Relaxed structures: GaAlBN3

In GaAlBN3, every Ga atom was replaced by Sc or Y. Each began in the structure of GaAlBN3, and the atoms and the lattice relaxed within its symmetry.

ScAlBN3 (P3m1), held on the lattice of GaAlBN3, relaxed in r2SCAN:
{"group": "P3m1", "cell": {"a": 2.969, "c": 7.288}, "sites": [["Al", "1c", "2/3", "1/3", 0.6427], ["B", "1b", "1/3", "2/3", 0.356], ["N", "1a", 0, 0, 0.2911], ["N", "1b", "1/3", "2/3", 0.559], ["N", "1c", "2/3", "1/3", 0.8884], ["Sc", "1a", 0, 0, 0.0128]]}
